Relaxed structures: IrO2

In IrO2, one O atom in 16 was replaced by S or As. All runs used one cell of 24 atoms, in which the atoms and the lattice relaxed.

S substituting for O in IrO2 (P42/mnm), 1 in 16, relaxed in r2SCAN:
{"group": "Imm2", "cell": {"a": 6.352, "b": 12.764, "c": 6.519}, "sites": [["Ir", "2a", 0, 0, 0.0202], ["Ir", "2b", 0, 0.5, 0.994], ["Ir", "4d", 0, 0.1302, 0.4956], ["Ir", "4d", 0, 0.2506, 0.9971], ["Ir", "4d", 0, 0.3765, 0.4997], ["O", "2a", 0, 0, 0.3163], ["O", "2b", 0, 0.5, 0.3061], ["O", "2b", 0, 0.5, 0.6913], ["O", "4d", 0, 0.252, 0.6888], ["O", "4d", 0, 0.2557, 0.3009], ["O", "8e", 0.189, 0.3732, 0.9895], ["O", "8e", 0.1922, 0.1263, 0.0125], ["S", "2a", 0, 0, 0.6997]]}

S substituting for O in IrO2 (P42/mnm), 1 in 16, relaxed in PBEsol:
{"group": "Imm2", "cell": {"a": 6.324, "b": 12.735, "c": 6.497}, "sites": [["Ir", "2a", 0, 0, 0.0213], ["Ir", "2b", 0, 0.5, 0.9946], ["Ir", "4d", 0, 0.1304, 0.4952], ["Ir", "4d", 0, 0.2506, 0.9967], ["Ir", "4d", 0, 0.3766, 0.4995], ["O", "2a", 0, 0, 0.3176], ["O", "2b", 0, 0.5, 0.3063], ["O", "2b", 0, 0.5, 0.6913], ["O", "4d", 0, 0.2521, 0.6884], ["O", "4d", 0, 0.2559, 0.3007], ["O", "8e", 0.1888, 0.3733, 0.9894], ["O", "8e", 0.1918, 0.1263, 0.0126], ["S", "2a", 0, 0, 0.6996]]}

S substituting for O in IrO2 (P42/mnm), 1 in 16, relaxed in HSE06:
{"group": "Imm2", "cell": {"a": 6.318, "b": 12.667, "c": 6.502}, "sites": [["Ir", "2a", 0, 0, 0.0198], ["Ir", "2b", 0, 0.5, 0.994], ["Ir", "4d", 0, 0.1303, 0.4961], ["Ir", "4d", 0, 0.2505, 0.9971], ["Ir", "4d", 0, 0.3765, 0.5], ["O", "2a", 0, 0, 0.3163], ["O", "2b", 0, 0.5, 0.3067], ["O", "2b", 0, 0.5, 0.6918], ["O", "4d", 0, 0.2526, 0.689], ["O", "4d", 0, 0.2551, 0.3013], ["O", "8e", 0.1891, 0.3731, 0.9906], ["O", "8e", 0.1932, 0.1262, 0.0106], ["S", "2a", 0, 0, 0.6996]]}

As substituting for O in IrO2 (P42/mnm), 1 in 16, relaxed in r2SCAN:
{"group": "Imm2", "cell": {"a": 6.33, "b": 12.829, "c": 6.625}, "sites": [["As", "2a", 0, 0, 0.2917], ["Ir", "2a", 0, 0, 0.964], ["Ir", "2b", 0, 0.5, 0.01], ["Ir", "4d", 0, 0.1323, 0.5049], ["Ir", "4d", 0, 0.2515, 0.0044], ["Ir", "4d", 0, 0.3772, 0.5019], ["O", "2a", 0, 0, 0.6702], ["O", "2b", 0, 0.5, 0.3101], ["O", "2b", 0, 0.5, 0.6962], ["O", "4d", 0, 0.2525, 0.3145], ["O", "4d", 0, 0.2607, 0.7058], ["O", "8e", 0.1888, 0.373, 0.0151], ["O", "8e", 0.192, 0.1265, 0.9836]]}

As substituting for O in IrO2 (P42/mnm), 1 in 16, relaxed in PBEsol:
{"group": "Imm2", "cell": {"a": 6.302, "b": 12.8, "c": 6.601}, "sites": [["As", "2a", 0, 0, 0.2916], ["Ir", "2a", 0, 0, 0.9626], ["Ir", "2b", 0, 0.5, 0.0092], ["Ir", "4d", 0, 0.1327, 0.5056], ["Ir", "4d", 0, 0.2515, 0.0049], ["Ir", "4d", 0, 0.3774, 0.5019], ["O", "2a", 0, 0, 0.6693], ["O", "2b", 0, 0.5, 0.3099], ["O", "2b", 0, 0.5, 0.6961], ["O", "4d", 0, 0.2528, 0.3147], ["O", "4d", 0, 0.2607, 0.7058], ["O", "8e", 0.1885, 0.3731, 0.0151], ["O", "8e", 0.1915, 0.1265, 0.9838]]}

As substituting for O in IrO2 (P42/mnm), 1 in 16, relaxed in HSE06:
{"group": "Imm2", "cell": {"a": 6.272, "b": 12.725, "c": 6.64}, "sites": [["As", "2a", 0, 0, 0.2906], ["Ir", "2a", 0, 0, 0.9638], ["Ir", "2b", 0, 0.5, 0.0081], ["Ir", "4d", 0, 0.1326, 0.5047], ["Ir", "4d", 0, 0.251, 0.0056], ["Ir", "4d", 0, 0.377, 0.5019], ["O", "2a", 0, 0, 0.6684], ["O", "2b", 0, 0.5, 0.3095], ["O", "2b", 0, 0.5, 0.6937], ["O", "4d", 0, 0.2518, 0.3167], ["O", "4d", 0, 0.26, 0.7064], ["O", "8e", 0.1899, 0.3728, 0.0138], ["O", "8e", 0.1939, 0.1261, 0.9851]]}
